Relaxed structures: AlCl3

Biaxial strain was applied to a sheet of AlCl3 in its plane. Positive strain is tensile. Only the atoms relaxed in the strained cells.

A sheet of AlCl3, -1% biaxial strain in its plane, relaxed in PBE (Quantum ESPRESSO):
8
Lattice="5.9562 -0.0018 0 -2.9765 5.1591 0 0 0 15.6781" pbc="T T F"
Cl 0.418 0.723 6.496
Cl 3.632 2.578 6.496
Cl 0.419 4.434 6.496
Al 4.467 0.858 7.839
Al -1.488 4.299 7.839
Cl 2.561 0.723 9.182
Cl -0.653 2.579 9.182
Cl 2.562 4.434 9.182
